Relaxed structures: Ba3Fe3Si2TaO14

One point defect at a time was put into Ba3Fe3Si2TaO14: Si vacancy; Si interstitial; Fe interstitial. The perfect cell has 46 atoms. Its lattice was held, and the atoms relaxed.

A neutral Si vacancy in Ba3Fe3Si2TaO14 (P321), 46-atom cell, spin-polarized, not the ground state, relaxed in r2SCAN:
45
Lattice="8.5827 0 0 -4.2913 7.4328 0 0 0 10.4876" pbc="T T T"
Ba 2.49 4.194 0.048
Ba 6.649 3.197 0.059
O -2.727 6.568 0.996
O -0.309 1.383 1.37
O 3.404 6.336 1.439
O 5.36 1.415 1.749
O 0.714 5.854 1.724
O 2.789 2.073 1.795
O 4.663 3.905 1.775
Fe 6.75 0.265 2.425
Si 4.263 2.457 2.435
Fe 5.111 5.7 2.485
Fe 1.051 1.9 2.69
O 1.177 6.335 2.88
O -2.002 5.365 3.215
O 0.524 3.383 3.492
O 4.273 2.409 4.032
O 1.357 0.682 4.105
O 7.123 0.784 4.122
O 4.157 5.805 4.069
Ba -1.759 3.318 4.952
Ba -0.582 7.323 4.997
Ba 2.37 4.154 5.11
Ta 4.281 7.37 5.279
O -0.017 4.957 6.427
O -2.867 6.625 6.414
O -0.096 1.558 6.452
O 2.91 6.517 6.45
O 4.959 3.787 7.031
O 2.755 2.33 7.128
O 5.094 1.122 7.163
Si 4.293 2.446 7.716
Fe 1.046 1.932 7.848
Fe 5.39 5.455 7.815
Fe 2.082 7.348 7.891
Si -0.034 4.936 8.024
O 0.398 3.497 8.714
O -1.508 5.259 8.694
O 1.001 6.008 8.729
O 4.323 2.547 9.323
O 4.244 5.818 9.257
O 1.375 0.909 9.401
O 7.105 0.691 9.452
Ba 3.744 0.114 10.425
Ta -4.218 7.373 10.438

A neutral Si vacancy in Ba3Fe3Si2TaO14 (P321), 46-atom cell, spin-polarized, not the ground state, relaxed in PBEsol:
45
Lattice="8.5452 0 0 -4.2726 7.4003 0 0 0 10.4093" pbc="T T T"
Ba 6.595 3.146 0.043
Ba 2.472 4.189 0.063
O -2.693 6.55 1.002
O -0.365 1.346 1.398
O 3.416 6.283 1.443
O 5.334 1.407 1.707
O 4.654 3.897 1.746
O 0.781 5.908 1.681
O 2.756 2.076 1.767
Fe 6.743 0.244 2.378
Si 4.244 2.445 2.414
Fe 5.097 5.683 2.475
Fe 1.038 1.883 2.67
O 1.253 6.384 2.855
O -1.99 5.352 3.236
O 0.52 3.358 3.482
O 4.249 2.392 4.019
O 1.366 0.678 4.075
O 7.104 0.799 4.056
O 4.135 5.762 4.053
Ba -1.747 3.295 4.904
Ba -0.592 7.281 4.951
Ba 2.358 4.134 5.068
Ta 4.257 7.334 5.239
O -0.115 1.563 6.4
O -0.026 4.924 6.366
O 2.868 6.487 6.385
O -2.85 6.607 6.378
O 4.949 3.769 6.958
O 5.042 1.093 7.087
O 2.718 2.341 7.052
Si 4.26 2.434 7.651
Fe 1.029 1.92 7.791
Fe 5.371 5.425 7.76
Fe 2.06 7.319 7.829
Si -0.038 4.907 7.971
O 0.391 3.468 8.681
O -1.512 5.232 8.657
O 1.003 5.979 8.682
O 4.219 5.775 9.193
O 1.384 0.91 9.34
O 4.292 2.533 9.265
O 7.076 0.693 9.371
Ba 3.742 0.105 10.363
Ta -4.19 7.33 10.355

A neutral Si vacancy in Ba3Fe3Si2TaO14 (P321), 46-atom cell, spin-polarized, not the ground state, relaxed in r2SCAN+rVV10:
45
Lattice="8.5317 0 0 -4.2658 7.3886 0 0 0 10.453" pbc="T T T"
Ba 2.464 4.159 0.04
Ba 6.623 3.208 0.08
O -2.694 6.513 0.981
O -0.314 1.373 1.374
O 3.387 6.287 1.439
O 5.327 1.395 1.744
O 0.706 5.799 1.703
O 2.764 2.055 1.778
O 4.638 3.882 1.769
Fe 6.703 0.246 2.423
Si 4.233 2.437 2.428
Fe 5.093 5.668 2.476
Fe 1.038 1.9 2.68
O 1.163 6.265 2.869
O -1.968 5.342 3.205
O 0.497 3.381 3.47
O 4.237 2.393 4.023
O 1.352 0.689 4.092
O 7.054 0.767 4.123
O 4.144 5.759 4.063
Ba -1.767 3.303 4.937
Ba -0.559 7.274 4.977
Ba 2.348 4.124 5.092
Ta 4.256 7.327 5.264
O -0.133 1.556 6.436
O -0.018 4.923 6.404
O 2.91 6.445 6.441
O -2.827 6.621 6.405
O 4.923 3.779 6.987
O 5.077 1.116 7.125
O 2.735 2.31 7.098
Si 4.274 2.436 7.682
Fe 1.032 1.912 7.818
Fe 5.35 5.437 7.787
Fe 2.091 7.309 7.867
Si -0.035 4.907 8
O 0.383 3.468 8.695
O -1.503 5.245 8.673
O 1.011 5.968 8.704
O 4.195 5.787 9.221
O 4.311 2.545 9.288
O 7.057 0.71 9.43
O 1.381 0.907 9.376
Ba 3.742 0.114 10.377
Ta -4.191 7.332 10.407

A neutral Si interstitial in Ba3Fe3Si2TaO14 (P321), 46-atom cell, spin-polarized, not the ground state, relaxed in r2SCAN:
47
Lattice="8.5827 0 0 -4.2913 7.4328 0 0 0 10.4876" pbc="T T T"
Ba -1.893 3.318 0.021
O 0.035 5.143 1.148
O -0.211 1.372 1.232
O 3.092 6.204 1.37
O -3.035 6.305 1.353
O 5.477 1.564 1.752
O 2.891 1.664 1.866
O 4.348 3.927 1.906
Si 4.357 5.549 2.212
Si 4.257 2.337 2.494
Fe 6.534 0.149 2.588
Fe -1.988 7.401 2.622
Si 0.054 5.183 2.759
Fe 0.389 1.806 2.962
O 0.392 3.679 3.362
O -1.367 5.681 3.419
O 1.153 6.214 3.41
O 4.248 5.868 3.779
O 7.453 1.079 4.006
O 4.316 2.367 4.082
O 1.529 0.829 4.195
Ba -1.924 3.382 5.22
Ba 2.404 4.071 5.223
Ta -4.27 7.402 5.332
Ba -0.394 7.346 5.495
O 2.795 6.527 6.109
O -2.882 6.485 6.265
O -0.083 1.5 6.43
O 0.025 4.761 6.408
O 4.69 3.925 7.036
O 5.406 1.39 7.149
O 2.856 2.047 7.14
Si 4.335 2.481 7.729
Fe 2.254 7.302 7.768
Fe 1.086 1.781 7.895
Fe 5.333 5.554 7.9
Si 0.002 4.822 8.01
O -1.427 5.375 8.614
O 1.171 5.82 8.587
O 0.252 3.36 8.73
O 4.33 2.538 9.339
O 6.997 0.642 9.505
O 1.427 0.727 9.495
O 4.266 5.678 9.458
Ba 4.019 0.006 10.194
Ba 2.279 3.981 10.395
Ta 4.223 7.401 10.364

A neutral Si interstitial in Ba3Fe3Si2TaO14 (P321), 46-atom cell, spin-polarized, not the ground state, relaxed in PBEsol:
47
Lattice="8.5452 0 0 -4.2726 7.4003 0 0 0 10.4093" pbc="T T T"
Ba -1.852 3.25 0.018
O -0.149 1.424 1.144
O 0.075 5.089 1.139
O -2.974 6.353 1.297
O 3.11 6.211 1.374
O 5.47 1.518 1.722
O 2.872 1.79 1.788
O 4.456 3.946 1.857
Si 4.414 5.57 2.197
Si 4.267 2.356 2.455
Fe 2.206 0.136 2.603
Fe 6.415 0.084 2.598
Si 0.028 5.145 2.757
Fe 0.332 1.757 2.916
O 0.246 3.631 3.4
O -1.355 5.8 3.37
O 1.225 6.054 3.458
O 4.29 5.83 3.786
O 7.361 0.994 3.99
O 4.314 2.384 4.052
O 1.528 0.874 4.245
Ba 2.369 4.052 5.132
Ba -1.899 3.309 5.177
Ta -4.246 7.364 5.287
Ba -0.434 7.308 5.418
O 2.818 6.438 6.127
O 0.011 4.748 6.343
O -2.859 6.491 6.29
O -0.145 1.503 6.408
O 4.718 3.889 6.979
O 5.36 1.326 7.076
O 2.823 2.071 7.053
Si 4.316 2.45 7.674
Fe 2.233 7.259 7.712
Fe 1.088 1.78 7.791
Si -0.002 4.802 7.95
Fe 5.298 5.506 7.856
O 1.122 5.855 8.543
O -1.452 5.274 8.591
O 0.329 3.342 8.667
O 1.429 0.68 9.321
O 4.304 2.489 9.287
O 6.951 0.652 9.41
O 4.22 5.622 9.384
Ba -0.333 7.38 10.171
Ta 4.213 7.379 10.259
Ba 2.293 3.972 10.358

A neutral Si interstitial in Ba3Fe3Si2TaO14 (P321), 46-atom cell, spin-polarized, not the ground state, relaxed in r2SCAN+rVV10:
47
Lattice="8.5317 0 0 -4.2658 7.3886 0 0 0 10.453" pbc="T T T"
Ba -1.898 3.32 0.023
O 0.027 5.107 1.138
O -0.233 1.364 1.233
O -3.006 6.271 1.339
O 3.068 6.16 1.358
O 5.432 1.537 1.725
O 2.849 1.669 1.855
O 4.337 3.899 1.893
Si 4.339 5.516 2.2
Si 4.228 2.316 2.483
Fe 6.512 0.157 2.569
Fe -1.972 7.36 2.62
Si 0.052 5.154 2.748
Fe 0.396 1.794 2.95
O 0.402 3.658 3.354
O -1.372 5.638 3.412
O 1.143 6.193 3.395
O 4.224 5.834 3.767
O 7.402 1.082 3.998
O 4.295 2.34 4.07
O 1.535 0.836 4.194
Ba -1.919 3.375 5.206
Ba 2.386 4.027 5.207
Ta -4.246 7.361 5.313
Ba -0.367 7.301 5.48
O 2.764 6.484 6.08
O -2.849 6.437 6.231
O -0.089 1.507 6.406
O 0.034 4.728 6.38
O 4.636 3.922 7.012
O 5.401 1.405 7.12
O 2.84 2.011 7.115
Si 4.311 2.472 7.705
Fe 2.249 7.255 7.742
Fe 1.074 1.747 7.875
Fe 5.29 5.546 7.872
Si 0.005 4.787 7.982
O -1.419 5.361 8.579
O 1.186 5.769 8.563
O 0.23 3.324 8.704
O 4.303 2.528 9.313
O 4.251 5.624 9.444
O 6.938 0.643 9.477
O 1.439 0.742 9.49
Ba 4.009 0.004 10.164
Ta 4.195 7.357 10.325
Ba 2.25 3.924 10.375

A neutral Fe interstitial in Ba3Fe3Si2TaO14 (P321), 46-atom cell, spin-polarized, not the ground state, relaxed in r2SCAN:
{"group": "C2", "cell": {"a": 14.866, "b": 8.583, "c": 10.488, "beta": 90.0}, "sites": [["Ba", "4c", 0.0033, 0.5475, 0.7315], ["Ba", "4c", 0.2229, 0.2161, 0.7625], ["Ba", "4c", 0.2252, 0.2176, 0.239], ["Fe", "2a", 0, 0.2319, 0], ["Fe", "2a", 0, 0.7432, 0], ["Fe", "2b", 0, 0.244, 0.5], ["Fe", "4c", 0.1151, 0.9507, 0.0257], ["Fe", "4c", 0.1291, 0.8681, 0.4958], ["O", "4c", 0.0512, 0.8303, 0.6311], ["O", "4c", 0.0561, 0.1683, 0.646], ["O", "4c", 0.0564, 0.819, 0.1585], ["O", "4c", 0.0682, 0.1273, 0.133], ["O", "4c", 0.0895, 0.3606, 0.92], ["O", "4c", 0.0902, 0.3805, 0.435], ["O", "4c", 0.1054, 0.0137, 0.3712], ["O", "4c", 0.1083, 0.0053, 0.8518], ["O", "4c", 0.1168, 0.6608, 0.9308], ["O", "4c", 0.1502, 0.667, 0.4257], ["O", "4c", 0.154, 0.4868, 0.1404], ["O", "4c", 0.1752, 0.496, 0.6408], ["O", "4c", 0.236, 0.9341, 0.5794], ["O", "4c", 0.2445, 0.9619, 0.071], ["Si", "4c", 0.1544, 0.4931, 0.9874], ["Si", "4c", 0.1708, 0.4944, 0.4886], ["Ta", "4c", 0.004, 0.9945, 0.7395]]}

A neutral Fe interstitial in Ba3Fe3Si2TaO14 (P321), 46-atom cell, spin-polarized, not the ground state, relaxed in PBEsol:
{"group": "C2", "cell": {"a": 14.801, "b": 8.545, "c": 10.409, "beta": 90.0}, "sites": [["Ba", "4c", 0.0027, 0.5494, 0.7303], ["Ba", "4c", 0.2208, 0.2156, 0.7601], ["Ba", "4c", 0.2233, 0.2161, 0.2415], ["Fe", "2a", 0, 0.234, 0], ["Fe", "2a", 0, 0.7371, 0], ["Fe", "2b", 0, 0.2429, 0.5], ["Fe", "4c", 0.1171, 0.9462, 0.0255], ["Fe", "4c", 0.1287, 0.8689, 0.4945], ["O", "4c", 0.0508, 0.8295, 0.631], ["O", "4c", 0.056, 0.8169, 0.1574], ["O", "4c", 0.0566, 0.1695, 0.648], ["O", "4c", 0.0686, 0.1256, 0.1289], ["O", "4c", 0.0868, 0.364, 0.9176], ["O", "4c", 0.091, 0.3787, 0.4315], ["O", "4c", 0.1069, 0.0151, 0.3681], ["O", "4c", 0.1086, 0.0063, 0.8542], ["O", "4c", 0.1185, 0.6654, 0.9296], ["O", "4c", 0.1501, 0.6684, 0.4228], ["O", "4c", 0.155, 0.4866, 0.1414], ["O", "4c", 0.1747, 0.4966, 0.6413], ["O", "4c", 0.2346, 0.9356, 0.582], ["O", "4c", 0.2447, 0.9584, 0.0747], ["Si", "4c", 0.1544, 0.4946, 0.9868], ["Si", "4c", 0.1711, 0.4945, 0.4872], ["Ta", "4c", 0.0039, 0.9942, 0.7395]]}

A neutral Fe interstitial in Ba3Fe3Si2TaO14 (P321), 46-atom cell, spin-polarized, not the ground state, relaxed in r2SCAN+rVV10:
{"group": "C2", "cell": {"a": 14.777, "b": 8.532, "c": 10.453, "beta": 90.0}, "sites": [["Ba", "4c", 0.0037, 0.5453, 0.2304], ["Ba", "4c", 0.2244, 0.2164, 0.2628], ["Ba", "4c", 0.226, 0.2191, 0.7385], ["Fe", "2a", 0, 0.2403, 0], ["Fe", "2b", 0, 0.2313, 0.5], ["Fe", "2b", 0, 0.7416, 0.5], ["Fe", "4c", 0.1145, 0.9501, 0.525], ["Fe", "4c", 0.1283, 0.8689, 0.9957], ["O", "4c", 0.0501, 0.8285, 0.1308], ["O", "4c", 0.0573, 0.818, 0.6592], ["O", "4c", 0.0577, 0.1692, 0.1472], ["O", "4c", 0.0685, 0.1281, 0.6334], ["O", "4c", 0.0893, 0.3604, 0.4187], ["O", "4c", 0.0906, 0.3784, 0.9351], ["O", "4c", 0.1045, 0.0183, 0.8731], ["O", "4c", 0.1099, 0.0038, 0.3508], ["O", "4c", 0.1174, 0.6624, 0.4298], ["O", "4c", 0.1493, 0.6672, 0.9252], ["O", "4c", 0.1531, 0.4871, 0.6403], ["O", "4c", 0.1763, 0.4958, 0.1409], ["O", "4c", 0.2351, 0.9356, 0.0808], ["O", "4c", 0.244, 0.962, 0.571], ["Si", "4c", 0.1544, 0.4934, 0.487], ["Si", "4c", 0.1712, 0.4941, 0.9884], ["Ta", "4c", 0.0043, 0.9946, 0.2398]]}
